Relaxed structures: Bi2O2Se

One point defect at a time was put into Bi2O2Se: Se-on-Bi antisite; Se interstitial. The perfect cell has 25 atoms. Its lattice was held, and the atoms relaxed.

A neutral Se-on-Bi antisite in Bi2O2Se (I4/mmm), 25-atom cell, spin-polarized, relaxed in PBEsol (VASP):
{"group": "I4", "cell": {"a": 8.663, "c": 12.149}, "sites": [["Bi", "2a", 0, 0, 0.7668], ["Bi", "8c", 0.1002, 0.7043, 0.5455], ["Bi", "8c", 0.1008, 0.6908, 0.2573], ["O", "4b", 0, 0.5, 0.1465], ["O", "8c", 0.0977, 0.1965, 0.1452], ["O", "8c", 0.0989, 0.2004, 0.6484], ["Se", "2a", 0, 0, 0.1011], ["Se", "2a", 0, 0, 0.4012], ["Se", "8c", 0.1003, 0.6943, 0.8881]]}
